Relaxed structures: V3Al2N

Biaxial strain was applied to V3Al2N in the (001) plane. Positive strain is tensile. Indices refer to the conventional cell of the ordered crystal (P4132). The atoms and the rest of the lattice relaxed, so that the only stress is the imposed one.

V3Al2N (P4132), relaxed in r2SCAN (VASP):
{"group": "P4_132", "cell": {"a": 6.593}, "sites": [["Al", "8c", 0.07, 0.07, 0.07], ["N", "4a", 0.125, 0.625, 0.875], ["V", "12d", 0.0432, 0.875, 0.7068]]}

V3Al2N (P4132), +1% biaxial strain in the (001) plane, relaxed in r2SCAN (VASP):
{"group": "P4_12_12", "cell": {"a": 6.659, "c": 6.549}, "sites": [["Al", "8b", 0.0703, 0.3195, 0.0542], ["N", "4a", 0.1256, 0.1256, 0.5], ["V", "4a", 0.043, 0.957, 0.25], ["V", "8b", 0.1245, 0.7071, 0.9178]]}

V3Al2N (P4132), +1% biaxial strain in the (001) plane, relaxed in PBEsol (VASP):
{"group": "P4_12_12", "cell": {"a": 6.628, "c": 6.518}, "sites": [["Al", "8b", 0.0694, 0.3186, 0.055], ["N", "4a", 0.1258, 0.1258, 0.5], ["V", "4a", 0.0427, 0.9573, 0.25], ["V", "8b", 0.1244, 0.7073, 0.9176]]}

V3Al2N (P4132), +2% biaxial strain in the (001) plane, relaxed in r2SCAN (VASP):
{"group": "P4_12_12", "cell": {"a": 6.725, "c": 6.507}, "sites": [["Al", "8b", 0.0706, 0.319, 0.0534], ["N", "4a", 0.1261, 0.1261, 0.5], ["V", "4a", 0.0428, 0.9572, 0.25], ["V", "8b", 0.1241, 0.7073, 0.9173]]}

V3Al2N (P4132), +2% biaxial strain in the (001) plane, relaxed in PBEsol (VASP):
{"group": "P4_12_12", "cell": {"a": 6.694, "c": 6.476}, "sites": [["Al", "8b", 0.0697, 0.3181, 0.0543], ["N", "4a", 0.1264, 0.1264, 0.5], ["V", "4a", 0.0423, 0.9577, 0.25], ["V", "8b", 0.124, 0.7076, 0.9172]]}

V3Al2N (P4132), +3% biaxial strain in the (001) plane, relaxed in r2SCAN (VASP):
{"group": "P4_12_12", "cell": {"a": 6.791, "c": 6.468}, "sites": [["Al", "8b", 0.0709, 0.3185, 0.0527], ["N", "4a", 0.1266, 0.1266, 0.5], ["V", "4a", 0.0425, 0.9575, 0.25], ["V", "8b", 0.1238, 0.7076, 0.9167]]}

V3Al2N (P4132), +3% biaxial strain in the (001) plane, relaxed in PBEsol (VASP):
{"group": "P4_12_12", "cell": {"a": 6.759, "c": 6.436}, "sites": [["Al", "8b", 0.07, 0.3176, 0.0536], ["N", "4a", 0.127, 0.127, 0.5], ["V", "4a", 0.0419, 0.9581, 0.25], ["V", "8b", 0.1237, 0.7079, 0.9166]]}

V3Al2N (P4132), +3% biaxial strain in the (001) plane, other dimensions held, relaxed in r2SCAN (VASP):
{"group": "P4_12_12", "cell": {"a": 6.791, "c": 6.593}, "sites": [["Al", "8b", 0.071, 0.3196, 0.0529], ["N", "4a", 0.1259, 0.1259, 0.5], ["V", "4a", 0.042, 0.958, 0.25], ["V", "8b", 0.1243, 0.708, 0.9165]]}

V3Al2N (P4132), +3% biaxial strain in the (001) plane, other dimensions held, relaxed in PBEsol (VASP):
{"group": "P4_12_12", "cell": {"a": 6.759, "c": 6.563}, "sites": [["Al", "8b", 0.0701, 0.3187, 0.0537], ["N", "4a", 0.1262, 0.1262, 0.5], ["V", "4a", 0.0415, 0.9585, 0.25], ["V", "8b", 0.1242, 0.7084, 0.9163]]}
